Relaxed structures: Ni3Cu2Al5

Films of Ni3Cu2Al5 with (100) faces were cut to different thicknesses. Each has the bulk's composition, and bare surfaces. Indices refer to the conventional cell of the ordered crystal (Cmmm). On the cubic axes of the simpler crystal in which Ni and Cu aren't told apart, (100) is of the type {110}. The in-plane lattice was held at the bulk's, and all atoms relaxed.

Ni3Cu2Al5 (Cmmm), relaxed in PBEsol (VASP):
{"group": "Cmmm", "cell": {"a": 4.073, "b": 20.437, "c": 2.924}, "sites": [["Al", "2c", 0, 0.5, 0.5], ["Al", "4j", 0, 0.0963, 0.5], ["Al", "4j", 0, 0.3035, 0.5], ["Cu", "4i", 0, 0.2005, 0], ["Ni", "2a", 0, 0, 0], ["Ni", "4i", 0, 0.4, 0]]}

The (100) surface of Ni3Cu2Al5 (Cmmm), 4.1 Å film, relaxed in r2SCAN (VASP):
20
Lattice="20.4223 0 0 0 2.924 0 0 0 15.0364" pbc="T T F"
Al 8.24 1.462 6.411
Al 12.183 1.462 6.411
Cu 6.096 0 6.472
Ni 10.211 0 6.53
Cu 14.327 0 6.472
Al 0 1.462 6.542
Al 3.979 1.462 6.462
Al 16.443 1.462 6.462
Ni 2.024 0 6.68
Ni 18.399 0 6.68
Ni 8.188 0 8.357
Ni 12.235 0 8.357
Ni 0 0 8.507
Al 10.211 1.462 8.494
Cu 4.116 0 8.564
Cu 16.307 0 8.564
Al 1.971 1.462 8.625
Al 6.232 1.462 8.575
Al 14.19 1.462 8.575
Al 18.451 1.462 8.625

The (100) surface of Ni3Cu2Al5 (Cmmm), 4.1 Å film, relaxed in PBEsol (VASP):
20
Lattice="20.4367 0 0 0 2.9236 0 0 0 15.0364" pbc="T T F"
Al 3.979 1.462 6.445
Al 8.246 1.462 6.39
Al 12.191 1.462 6.39
Al 16.458 1.462 6.445
Cu 6.099 0 6.488
Ni 10.218 0 6.533
Cu 14.338 0 6.488
Al 0 1.462 6.535
Ni 2.026 0 6.701
Ni 18.411 0 6.701
Ni 8.192 0 8.336
Ni 12.244 0 8.336
Ni 0 0 8.503
Cu 4.12 0 8.549
Cu 16.317 0 8.549
Al 10.218 1.462 8.501
Al 1.972 1.462 8.646
Al 6.24 1.462 8.592
Al 14.197 1.462 8.592
Al 18.465 1.462 8.646

The (100) surface of Ni3Cu2Al5 (Cmmm), 6.1 Å film, relaxed in r2SCAN (VASP):
30
Lattice="20.4223 0 0 0 2.924 0 0 0 17.0729" pbc="T T F"
Al 3.975 1.462 6.367
Al 16.448 1.462 6.367
Cu 6.099 0 6.46
Cu 14.324 0 6.46
Al 0 1.462 6.469
Al 8.243 1.462 6.483
Al 12.179 1.462 6.483
Ni 2.011 0 6.635
Ni 10.211 0 6.627
Ni 18.411 0 6.635
Ni 0 0 8.536
Cu 4.102 0 8.536
Ni 8.142 0 8.536
Ni 12.28 0 8.536
Cu 16.32 0 8.536
Al 1.993 1.462 8.536
Al 6.181 1.462 8.536
Al 10.211 1.462 8.536
Al 14.242 1.462 8.536
Al 18.429 1.462 8.536
Ni 2.011 0 10.438
Ni 10.211 0 10.446
Ni 18.411 0 10.438
Cu 6.099 0 10.613
Cu 14.324 0 10.613
Al 0 1.462 10.604
Al 8.243 1.462 10.59
Al 12.179 1.462 10.59
Al 3.975 1.462 10.706
Al 16.448 1.462 10.706

The (100) surface of Ni3Cu2Al5 (Cmmm), 6.1 Å film, relaxed in PBEsol (VASP):
30
Lattice="20.4367 0 0 0 2.9236 0 0 0 17.0729" pbc="T T F"
Al 3.978 1.462 6.356
Al 16.458 1.462 6.356
Cu 6.106 0 6.454
Cu 14.331 0 6.454
Al 0 1.462 6.46
Al 8.25 1.462 6.474
Al 12.187 1.462 6.474
Ni 2.014 0 6.637
Ni 10.218 0 6.63
Ni 18.423 0 6.637
Ni 0 0 8.536
Cu 4.105 0 8.536
Ni 8.149 0 8.536
Ni 12.288 0 8.536
Cu 16.332 0 8.536
Al 1.995 1.462 8.536
Al 6.184 1.462 8.536
Al 10.218 1.462 8.536
Al 14.252 1.462 8.536
Al 18.442 1.462 8.536
Ni 2.014 0 10.436
Ni 10.218 0 10.443
Ni 18.423 0 10.436
Cu 6.106 0 10.619
Cu 14.331 0 10.619
Al 0 1.462 10.613
Al 8.25 1.462 10.599
Al 12.187 1.462 10.599
Al 3.978 1.462 10.717
Al 16.458 1.462 10.717

The (100) surface of Ni3Cu2Al5 (Cmmm), 8.1 Å film, relaxed in r2SCAN (VASP):
40
Lattice="20.4223 0 0 0 2.924 0 0 0 19.1093" pbc="T T F"
Cu 6.101 0 6.361
Cu 14.322 0 6.361
Al 3.96 1.462 6.378
Al 8.245 1.462 6.41
Al 12.177 1.462 6.41
Al 16.462 1.462 6.378
Al 0 1.462 6.538
Ni 10.211 0 6.585
Ni 2.005 0 6.703
Ni 18.418 0 6.703
Al 6.183 1.462 8.424
Al 14.24 1.462 8.424
Ni 8.16 0 8.514
Ni 12.263 0 8.514
Al 10.211 1.462 8.482
Ni 0 0 8.624
Cu 4.099 0 8.569
Cu 16.323 0 8.569
Al 1.992 1.462 8.603
Al 18.43 1.462 8.603
Cu 6.112 0 10.54
Ni 10.211 0 10.485
Cu 14.31 0 10.54
Al 8.219 1.462 10.506
Al 12.203 1.462 10.506
Ni 2.051 0 10.595
Ni 18.371 0 10.595
Al 0 1.462 10.627
Al 4.028 1.462 10.685
Al 16.394 1.462 10.685
Ni 8.207 0 12.407
Ni 12.216 0 12.407
Ni 0 0 12.525
Al 10.211 1.462 12.572
Cu 4.111 0 12.748
Cu 16.312 0 12.748
Al 1.966 1.462 12.699
Al 6.251 1.462 12.732
Al 14.171 1.462 12.732
Al 18.456 1.462 12.699

The (100) surface of Ni3Cu2Al5 (Cmmm), 8.1 Å film, relaxed in PBEsol (VASP):
40
Lattice="20.4367 0 0 0 2.9236 0 0 0 19.1093" pbc="T T F"
Cu 6.103 0 6.375
Cu 14.334 0 6.375
Al 3.959 1.462 6.362
Al 8.25 1.462 6.395
Al 12.187 1.462 6.395
Al 16.478 1.462 6.362
Al 0 1.462 6.534
Ni 10.218 0 6.582
Ni 2.006 0 6.715
Ni 18.43 0 6.715
Al 6.184 1.462 8.433
Al 14.252 1.462 8.433
Ni 8.165 0 8.501
Ni 12.272 0 8.501
Al 10.218 1.462 8.479
Ni 0 0 8.628
Cu 4.1 0 8.554
Cu 16.337 0 8.554
Al 1.993 1.462 8.614
Al 18.444 1.462 8.614
Ni 10.218 0 10.481
Al 8.226 1.462 10.495
Al 12.211 1.462 10.495
Ni 2.054 0 10.608
Cu 6.119 0 10.555
Cu 14.318 0 10.555
Ni 18.383 0 10.608
Al 0 1.462 10.63
Al 4.034 1.462 10.676
Al 16.403 1.462 10.676
Ni 8.212 0 12.395
Ni 12.225 0 12.395
Ni 0 0 12.527
Al 10.218 1.462 12.575
Cu 4.115 0 12.734
Cu 16.322 0 12.734
Al 1.968 1.462 12.714
Al 6.26 1.462 12.747
Al 14.177 1.462 12.747
Al 18.469 1.462 12.714
